LiTlBr2Cl2 (Cm)

This crystal was built from LiTlCl4 (C2/m) by making a 1 + 1 superlattice of Cl and Br (100) planes ({0001} on the underlying hexagonal axes).

Method
We optimised the atoms and lattice with plane-wave rev-vdW-DF2 in VASP, keeping the symmetry. For comparison we relaxed it with the hybrid HSE06+D3(BJ) (VASP) and the machine-learned potential PET-OMat-S+D3(BJ).

Computing times, on virtual CPUs of a shared Intel Xeon server
Method | k-points | One run
rev-vdW-DF2 (VASP) | 7×4×7 | not given
r2SCAN+D3(BJ) (GPAW) | 7×4×7 | 3.3 min on 8 CPUs
HSEsol (VASP) | 4×3×4 | not given
HSE06+D3(BJ) (VASP) | 4×3×4 | not given
PET-OMat-S+D3(BJ) | n/a | under 1 s on 1 CPU
One run is the wall time to compute the 6-atom cell from scratch, at fixed geometry with those k-points, plus any analysis of its bands, orbitals and charges, which differs between methods. Semilocal runs correct the energies, forces and stresses of HSE06+D3(BJ) (VASP) for a coarse k-mesh, and a single run's time leaves them out.

Spin-orbit coupling is left out of the properties listed below, though the crystal holds Tl. The formation energy's elemental references include the Br2 molecule. HSE06+D3(BJ) (VASP): In tests on layered crystals, this functional made a layer's own lattice about 1% too small, and put the layers about 3% too close. The HSE06+D3(BJ) k-mesh is coarse, which can put its gap about 0.05 eV off.

Structure
Monoclinic, Cm (No. 8), with a = 13.551 Å, b = 3.968 Å, c = 6.573 Å, β = 117.2°
Li 2a (0.0206, 0, 0.022)
Br 2a (0.8631, 0, 0.182), 2a (0.3781, 0, 0.721)
Cl 2a (0.1245, 0, 0.787), 2a (0.6179, 0, 0.293)
Tl 2a (0.4958, 0, 0.495)

Li has 3 Br at 2.78 to 2.84 and 3 Cl at 2.52 to 2.59 Å; Tl has 3 Br at 2.63 to 2.83 and 3 Cl at 2.55 to 2.76 Å.

Stability
At 0 K, rev-vdW-DF2 finds no imaginary vibration at the zone centre.

Properties
Property | rev-vdW-DF2 | HSE06+D3(BJ) | PET-OMat-S+D3(BJ)
Band gap (eV) | 1.25 | 2.55 | n/a
Formation energy (eV/atom) | −1.136 | −1.178 | −1.227
Volume per atom (Å³) | 26.19 | 25.03 | 26.02
Bulk modulus (GPa) | 18 | n/a | 17
Harmonic-mean electron mass (m_e) | 0.360 | n/a | n/a
Shear modulus (GPa) | 9 | n/a | 9

In rev-vdW-DF2 the gap is nearly direct; the valence edge is mainly Br p; the conduction edge is mainly Tl s, Br p and Cl p.